Computed properties of Si5C4Ge (I-4m2)

The starting structure is that of SiC (F-43m), with 1/5 of the C replaced by Ge in one ordered arrangement.

r2SCAN: meta-GGA DFT (VASP), gave the structure
MACE-MPA-0: machine-learned potential, relaxed for itself

Computing times, on virtual CPUs of a shared Intel Xeon server
Method | k-points | One run
r2SCAN (VASP) | 10×10×10 | 5 min on 1 CPU
SCAN (VASP) | 10×10×10 | 6.8 min on 1 CPU
MACE-MPA-0 | n/a | under 1 s on 1 CPU
One run is the wall time to compute the 10-atom cell from scratch, at fixed geometry with those k-points, plus any analysis of its bands, orbitals and charges, which differs between methods.

The formation energy's elemental references include diamond-cubic C. The density of states is a broadened average over interpolated bands, and can be 20% or more from the value at the Fermi level itself. The k-mesh alone can make changes of about 3% in the density of states, so its trend here is hardly resolved.

Property | r2SCAN | MACE-MPA-0
Formation energy (eV/atom) | −0.038 | −0.083
Volume per atom (Å³) | 11.93 | 12.16
Bulk modulus (GPa) | n/a | 170
Density of states at E_F (states/eV per atom) | 0.14 | n/a

It has no band gap in r2SCAN. The tight-binding model GFN1-xTB has no result, as it failed a test of convergence.

At 0 K, MACE-MPA-0 finds a vibration that is very soft or unstable.

data_Si5C4Ge
_symmetry_space_group_name_H-M 'I-4m2'
_symmetry_Int_Tables_number 119
_cell_length_a 3.184
_cell_length_b 3.184
_cell_length_c 23.52
_cell_angle_alpha 90
_cell_angle_beta 90
_cell_angle_gamma 90
loop_
_atom_site_label
_atom_site_fract_x
_atom_site_fract_y
_atom_site_fract_z
C1 0 0 0.3855
C2 0 0 0.2048
Si1 0 0.5 0.1598
Si2 0.5 0 0.25
Si3 0.5 0 0.0711
Ge1 0 0 0